Monoclinic Si8H19AlCl2N2 from first principles

This crystal was modelled from C8H19AlCl2N2 (P21) by replacing C by Si.

How was it computed?
VASP relaxed the cell in HSE06+D3, with PBE PAW potentials (H, N, Al, Si, Cl), a 520 eV cutoff, Gaussian smearing of 0.02 eV, 25% exact exchange screened at 0.2 1/Å, and energies, forces and stresses corrected to twice the k-points along each axis by r2SCAN's change. A copy was also relaxed with r2SCAN+D3(BJ) (our DFT code).

Computing times, on virtual CPUs of a shared AMD EPYC server
Method | k-points | One run
HSE06+D3 (VASP) | 2×2×2 | not given
r2SCAN+D3(BJ) (our DFT code) | 3×2×2 | 98 s on 2 CPUs
mBJ (VASP) | 3×2×2 | not given
DD-RSH-CAM+SOC (our DFT code) | 2×1×1 | 2.8 min on 6 CPUs
One run is the wall time to compute the 64-atom cell from scratch, at fixed geometry with those k-points, plus any analysis of its bands, orbitals and charges, which differs between methods. One run of DD-RSH-CAM+SOC (our DFT code) leaves out the run for its permittivity. Semilocal runs correct the energies, forces and stresses of HSE06+D3 (VASP) for a coarse k-mesh, and a single run's time leaves them out.

An atom moved by 1.9 Å as the cell relaxed, so its bonds may not be those that it was built with. HSE06+D3 (VASP): In tests on layered crystals, this functional mostly had a layer's own lattice within 1%, but put the layers 2 to 3% too far apart. The HSE06+D3 k-mesh is coarse, which can put its gap about 0.05 eV off.

What does the calculation predict?
Method | Band gap (eV) | Formation energy (eV/atom) | Volume per atom (Å³) | Harmonic-mean hole mass (m_e)
HSE06+D3 | 4.41 | n/a | 15.09 | n/a
r2SCAN+D3(BJ) | 3.60 | −0.248 | 14.50 | 2.46

In HSE06+D3 the gap is nearly direct; the valence edge is mainly N p and Si p; the conduction edge is mainly Si p and N s. The hybrid DD-RSH-CAM+SOC in our DFT code disagrees on the band gap, giving 6.20 eV. Local-orbital LDA in the program CP2K has no result, as its relaxation didn't settle in 14 steps. The machine-learned potential SevenNet-l3i5+D3(BJ) has no result, as it relaxes the crystal to another structure.

What is known of its stability?
At 0 K, rVV10 in our DFT code finds almost no stiffness against one strain.

Where are the atoms?
The crystal is monoclinic (P21). Its primitive cell in POSCAR format:
Si8H19AlCl2N2
1.0
8.6613 0 0.0227
0 10.747 0
-3.6977 0 10.3625
H Si N Al Cl
38 16 4 2 4
Direct
0.3904 0.7744 0.7391
0.6096 0.2744 0.2609
0.3111 0.621 0.8649
0.6889 0.121 0.1351
0.3989 0.5066 0.3616
0.6011 0.0066 0.6384
0.1318 0.4072 0.3053
0.8682 0.9072 0.6947
0.3752 0.2767 0.372
0.6248 0.7767 0.628
0.0311 0.5132 0.5556
0.9689 0.0132 0.4444
0.1884 0.6241 0.4463
0.8116 0.1241 0.5537
0.2757 0.161 0.5703
0.7243 0.661 0.4297
0.03 0.2837 0.4786
0.97 0.7837 0.5214
0.1744 0.2978 0.7081
0.8256 0.7978 0.2919
0.6892 0.8981 0.8471
0.3108 0.3981 0.1529
0.9172 0.8268 0.0244
0.0828 0.3268 0.9756
0.649 0.8407 0.0449
0.351 0.3407 0.9551
0.0033 0.4664 0.7976
0.9967 0.9664 0.2024
0.1008 0.6118 0.9753
0.8992 0.1118 0.0247
0.975 0.6858 0.7578
0.025 0.1858 0.2422
0.6021 0.5003 0.1201
0.3979 0.0003 0.8799
0.8851 0.5624 0.1952
0.1149 0.0624 0.8048
0.8087 0.3633 0.092
0.1913 0.8633 0.908
0.3723 0.6385 0.755
0.6277 0.1385 0.245
0.3069 0.3998 0.3852
0.6931 0.8998 0.6148
0.7246 0.5977 0.8953
0.2754 0.0977 0.1047
0.1984 0.5519 0.5636
0.8016 0.0519 0.4364
0.1926 0.2779 0.581
0.8074 0.7779 0.419
0.7395 0.8082 0.9562
0.2605 0.3082 0.0438
0.97 0.5862 0.8504
0.03 0.0862 0.1496
0.7572 0.4951 0.0909
0.2428 0.9951 0.9091
0.3072 0.4085 0.5507
0.6928 0.9085 0.4493
0.5478 0.5558 0.7703
0.4522 0.0558 0.2297
0.534 0.414 0.6771
0.466 0.914 0.3229
0.5676 0.2497 0.7915
0.4324 0.7497 0.2085
0.6927 0.4085 0.5646
0.3073 0.9085 0.4354